Relaxed structures: RbKPdBr4

Shear strain was applied to RbKPdBr4 between [001] and [100]. The strain is the decrease of the right angle between them, in hundredths of a radian. Indices refer to the conventional cell of the ordered crystal (Pmmm). On the tetragonal axes of the simpler crystal in which K and Rb aren't told apart, [001] is of the type <100> and [100] is of the type <001>. Only the atoms relaxed in the strained cells.

RbKPdBr4 (Pmmm), relaxed in rSCAN (VASP):
{"group": "Pmmm", "cell": {"a": 4.404, "b": 7.428, "c": 7.647}, "sites": [["Br", "4v", 0.5, 0.2356, 0.2741], ["K", "1g", 0, 0.5, 0.5], ["Pd", "1d", 0.5, 0, 0.5], ["Rb", "1a", 0, 0, 0]]}

RbKPdBr4 (Pmmm), +1.12% shear strain between [001] and [100], relaxed in r2SCAN (our DFT code):
{"group": "P2/m", "cell": {"a": 4.408, "b": 7.439, "c": 7.658, "beta": 90.64}, "sites": [["Br", "4o", 0.499, 0.2354, 0.7258], ["K", "1f", 0, 0.5, 0.5], ["Pd", "1g", 0.5, 0, 0.5], ["Rb", "1a", 0, 0, 0]]}

RbKPdBr4 (Pmmm), +1.12% shear strain between [001] and [100], relaxed in PBEsol (our DFT code):
{"group": "P2/m", "cell": {"a": 4.403, "b": 7.329, "c": 7.531, "beta": 90.64}, "sites": [["Br", "4o", 0.4992, 0.2362, 0.7271], ["K", "1f", 0, 0.5, 0.5], ["Pd", "1g", 0.5, 0, 0.5], ["Rb", "1a", 0, 0, 0]]}

RbKPdBr4 (Pmmm), +1.12% shear strain between [001] and [100], relaxed in rSCAN (VASP):
{"group": "P2/m", "cell": {"a": 4.404, "b": 7.428, "c": 7.648, "beta": 90.64}, "sites": [["Br", "4o", 0.4991, 0.2356, 0.7259], ["K", "1f", 0, 0.5, 0.5], ["Pd", "1g", 0.5, 0, 0.5], ["Rb", "1a", 0, 0, 0]]}

RbKPdBr4 (Pmmm), +2.25% shear strain between [001] and [100], relaxed in r2SCAN (our DFT code):
{"group": "P2/m", "cell": {"a": 4.408, "b": 7.439, "c": 7.659, "beta": 91.29}, "sites": [["Br", "4o", 0.498, 0.2354, 0.7258], ["K", "1f", 0, 0.5, 0.5], ["Pd", "1g", 0.5, 0, 0.5], ["Rb", "1a", 0, 0, 0]]}

RbKPdBr4 (Pmmm), +2.25% shear strain between [001] and [100], relaxed in PBEsol (our DFT code):
{"group": "P2/m", "cell": {"a": 4.404, "b": 7.329, "c": 7.531, "beta": 91.29}, "sites": [["Br", "4o", 0.4983, 0.2362, 0.7271], ["K", "1f", 0, 0.5, 0.5], ["Pd", "1g", 0.5, 0, 0.5], ["Rb", "1a", 0, 0, 0]]}

RbKPdBr4 (Pmmm), +2.25% shear strain between [001] and [100], relaxed in rSCAN (VASP):
{"group": "P2/m", "cell": {"a": 4.404, "b": 7.428, "c": 7.648, "beta": 91.29}, "sites": [["Br", "4o", 0.4981, 0.2356, 0.7259], ["K", "1f", 0, 0.5, 0.5], ["Pd", "1g", 0.5, 0, 0.5], ["Rb", "1a", 0, 0, 0]]}

RbKPdBr4 (Pmmm), +3.38% shear strain between [001] and [100], relaxed in r2SCAN (our DFT code):
{"group": "P2/m", "cell": {"a": 4.408, "b": 7.439, "c": 7.659, "beta": 91.94}, "sites": [["Br", "4o", 0.4969, 0.2354, 0.7258], ["K", "1f", 0, 0.5, 0.5], ["Pd", "1g", 0.5, 0, 0.5], ["Rb", "1a", 0, 0, 0]]}

RbKPdBr4 (Pmmm), +3.38% shear strain between [001] and [100], relaxed in PBEsol (our DFT code):
{"group": "P2/m", "cell": {"a": 4.404, "b": 7.329, "c": 7.532, "beta": 91.94}, "sites": [["Br", "4o", 0.4975, 0.2362, 0.727], ["K", "1f", 0, 0.5, 0.5], ["Pd", "1g", 0.5, 0, 0.5], ["Rb", "1a", 0, 0, 0]]}

RbKPdBr4 (Pmmm), +3.38% shear strain between [001] and [100], relaxed in rSCAN (VASP):
{"group": "P2/m", "cell": {"a": 4.405, "b": 7.428, "c": 7.649, "beta": 91.94}, "sites": [["Br", "4o", 0.4972, 0.2355, 0.7259], ["K", "1f", 0, 0.5, 0.5], ["Pd", "1g", 0.5, 0, 0.5], ["Rb", "1a", 0, 0, 0]]}
